GaVS4 (Cmcm)

GaVS4 was modelled from InVS4 (Cmcm; itself made from InVO4 by substitution) by replacing In by Ga.

How was it computed?
PBEsol: plane-wave DFT (VASP), gave the structure
SevenNet-l3i5+D3(BJ): machine-learned potential, relaxed for itself

Computing times, on virtual CPUs of a shared server
Method | k-points | One run
PBEsol (VASP) | 5×5×4 | 3.2 min on 2 CPUs
SevenNet-l3i5+D3(BJ) | n/a | under 1 s on 1 CPU
One run is the wall time to compute the 12-atom cell from scratch, at fixed geometry with those k-points, plus any analysis of its bands, orbitals and charges, which differs between methods.

The formation energy's elemental references include the S8 molecule.

Where are the atoms?
{"space_group": "Cmcm (No. 63)", "abc_angstrom": [6.83, 10.011, 7.092], "angles": [90, 90, 90], "sites": [["S", "8f", 0, 0.2518, 0.0053], ["S", "8g", 0.2396, 0.0017, 0.75], ["V", "4c", 0, 0.3652, 0.25], ["Ga", "4a", 0, 0, 0]]}

V has 4 S at 2.07 to 2.22 Å; Ga has 6 S at 2.41 to 2.52 Å.

What does the calculation predict?
Property | PBEsol | SevenNet-l3i5+D3(BJ)
Band gap (eV) | 0.40 | n/a
Formation energy (eV/atom) | −0.521 | −0.603
Volume per atom (Å³) | 20.20 | 19.92
Bulk modulus (GPa) | n/a | 40
Harmonic-mean electron mass (m_e) | 0.692 | n/a
Harmonic-mean hole mass (m_e) | 0.48 | n/a

In PBEsol the gap is indirect; the valence edge is mainly S p; the conduction edge is mainly V d.

What is known of its stability?
At 0 K, SevenNet-l3i5+D3(BJ) finds no imaginary vibration in a supercell of 48 atoms.